Crystal record: BaMnGa4O8 (Imm2)

The starting structure is that of BaCaGa4O8 (Imm2), with Ca replaced by Mn.

VASP relaxed the atoms and the lattice in PBE+U, with PBE PAW potentials (O, Mn_pv, Ga_d, Ba_sv_GW), a 520 eV cutoff, Gaussian smearing of 0.05 eV, U = 3.9 eV on Mn d and 5×5×5 k-points along the computed cell's own vectors. r2SCAN was run once at that geometry, with no U, from the same starting spins. The spins are collinear and spin–orbit coupling is left out, so no moment has an orbital part. An atom's moment is the part within a sphere round it, so the atoms' moments needn't add up to the cell's. In a test, such moments on V to Ni lay typically 0.2 to 0.4 μB from measured ordered moments. In a test, a search of spin orders like the one below ended with antiparallel spins for three in four known antiferromagnets, and with parallel ones for seven in eight ferromagnets.

Computing times, on virtual CPUs of a shared Intel Xeon server
Method | k-points | Work | Runs | Total CPU time
PBE+U (VASP) | 5×5×5 | 1 cell of 14 atoms, relaxed | 6 | 4.9 h
r2SCAN (VASP) | 5×5×5 | 1 cell of 14 atoms, fixed geometry | 1 | 41 min
A total includes any relaxation, mostly from another method's geometry, and further runs for band edges, spin states, other properties or references, whose cells and meshes can differ.

The PBE+U formation energy is against the pure elements, each relaxed by the same method but with no U on Mn. It includes the fitted corrections of Wang et al. (2021) that the Materials Project uses: −0.687 eV for each O and −1.668 eV for each Mn. In a test on known compounds, such values lay typically 0.05 eV per atom from measured enthalpies, and over 0.18 in one case of ten. It doesn't show whether the crystal is stable against other compounds.

The crystal is orthorhombic (Imm2). Its 14-atom cell in extended XYZ format, in Å:
14
Lattice="-4.0768 4.5902 2.5812 4.0768 -4.5902 2.5812 4.0768 4.5902 -2.5812" pbc="T T T"
O 2.451 1.486 0.501
O 1.626 3.105 3.082
O 2.606 4.59 0.339
O 1.471 0 2.92
O -1.626 3.105 3.082
O 5.703 1.486 0.501
O 0 3.052 0.558
O 0 6.128 0.558
Mn 0 4.59 2.214
Ga 1.711 6.117 -0.206
Ga 1.711 3.064 -0.206
Ga 2.366 -1.526 2.375
Ga 2.366 1.526 2.375
Ba 0 0 0.075

Spin moments in μB, in the same order of atoms:
PBE+U: 0.01 0.01 0.00 0.00 0.01 0.01 0.01 0.01 4.66 0.01 0.01 0.01 0.01 0.00
r2SCAN: 0.02 0.02 0.00 0.00 0.02 0.02 0.02 0.02 4.59 0.01 0.01 0.01 0.01 0.00

Property | Method and value
Net spin moment of the 14-atom cell | PBE+U gives 5.00 μB, r2SCAN gives 5.00 μB
Formation energy | PBE+U gives −2.374 eV/atom
Volume | PBE+U gives 13.80 Å³ per atom

In PBE+U the state given has parallel spins, and a gap at the computed k-points. Its spins started with sizes of 5 μB on Mn. The crystal was first relaxed from a start with parallel spins, and two other patterns of signs were then tried at that geometry. The first state is the one given. The nearest other had antiparallel spins that cancel, and lay within 1 meV per atom of Mn of it, above or below. So small a difference leaves the true order open. The relaxation kept the symmetry of the atoms and their starting spins. Any distortions of under 0.02 Å were then averaged out.